Relaxed structures: LiScAs2O7

A uniaxial stress strained LiScAs2O7 along [100]. Positive strain is tensile. Indices refer to the conventional cell of the ordered crystal (C2). The atoms and the rest of the lattice relaxed, so that the only stress is the imposed one.

LiScAs2O7 (C2), relaxed in PBEsol (VASP):
{"group": "C2", "cell": {"a": 6.766, "b": 8.588, "c": 4.881, "beta": 103.94}, "sites": [["As", "4c", 0.2196, 0.9628, 0.408], ["Li", "2a", 0, 0.2496, 0], ["O", "2b", 0, 0.0354, 0.5], ["O", "4c", 0.1058, 0.4445, 0.279], ["O", "4c", 0.18, 0.7885, 0.2477], ["O", "4c", 0.2471, 0.1088, 0.1849], ["Sc", "2a", 0, 0.6299, 0]]}

LiScAs2O7 (C2), -2.4% uniaxial strain along [100], relaxed in PBEsol (VASP):
{"group": "C2", "cell": {"a": 6.603, "b": 8.633, "c": 4.915, "beta": 103.94}, "sites": [["As", "4c", 0.2238, 0.9617, 0.4052], ["Li", "2a", 0, 0.2513, 0], ["O", "2b", 0, 0.0309, 0.5], ["O", "4c", 0.1008, 0.445, 0.2799], ["O", "4c", 0.1863, 0.7887, 0.2438], ["O", "4c", 0.2451, 0.11, 0.186], ["Sc", "2a", 0, 0.6311, 0]]}

LiScAs2O7 (C2), -1.2% uniaxial strain along [100], relaxed in PBEsol (VASP):
{"group": "C2", "cell": {"a": 6.685, "b": 8.609, "c": 4.898, "beta": 103.95}, "sites": [["As", "4c", 0.2216, 0.9623, 0.4066], ["Li", "2a", 0, 0.2505, 0], ["O", "2b", 0, 0.0333, 0.5], ["O", "4c", 0.1033, 0.4448, 0.2794], ["O", "4c", 0.1832, 0.7886, 0.2458], ["O", "4c", 0.2461, 0.1094, 0.1854], ["Sc", "2a", 0, 0.6305, 0]]}

LiScAs2O7 (C2), +1.2% uniaxial strain along [100], relaxed in PBEsol (VASP):
{"group": "C2", "cell": {"a": 6.847, "b": 8.568, "c": 4.863, "beta": 103.93}, "sites": [["As", "4c", 0.2175, 0.9634, 0.4092], ["Li", "2a", 0, 0.2485, 0], ["O", "2b", 0, 0.0378, 0.5], ["O", "4c", 0.1081, 0.4444, 0.2788], ["O", "4c", 0.1762, 0.7884, 0.2502], ["O", "4c", 0.2477, 0.1081, 0.1838], ["Sc", "2a", 0, 0.6294, 0]]}

LiScAs2O7 (C2), +2.4% uniaxial strain along [100], relaxed in PBEsol (VASP):
{"group": "C2", "cell": {"a": 6.928, "b": 8.549, "c": 4.845, "beta": 103.9}, "sites": [["As", "4c", 0.2154, 0.9641, 0.4103], ["Li", "2a", 0, 0.2476, 0], ["O", "2b", 0, 0.0402, 0.5], ["O", "4c", 0.1104, 0.4442, 0.2786], ["O", "4c", 0.1723, 0.7883, 0.2527], ["O", "4c", 0.2482, 0.1073, 0.1827], ["Sc", "2a", 0, 0.6288, 0]]}

LiScAs2O7 (C2), +2.4% uniaxial strain along [100], other dimensions held, relaxed in PBEsol (VASP):
{"group": "C2", "cell": {"a": 6.928, "b": 8.588, "c": 4.888, "beta": 104.26}, "sites": [["As", "4c", 0.2148, 0.9641, 0.4093], ["Li", "2a", 0, 0.2474, 0], ["O", "2b", 0, 0.04, 0.5], ["O", "4c", 0.1106, 0.4453, 0.2801], ["O", "4c", 0.1708, 0.7887, 0.2532], ["O", "4c", 0.2475, 0.1061, 0.1822], ["Sc", "2a", 0, 0.6285, 0]]}
